Relaxed structures: KNbO3

In KNbO3, every K atom was replaced by H or Na. Each began in the structure of KNbO3, and the atoms and the lattice relaxed within its symmetry.

NaNbO3 (R3m), unstable to distortion according to a learned potential, relaxed in PBE (GPAW):
{"group": "R3m", "cell": {"a": 5.619, "c": 6.966}, "sites": [["Na", "3a", 0, 0, 0.4763], ["Nb", "3a", 0, 0, 0.9943], ["O", "9b", 0.1681, 0.3362, 0.8619]]}
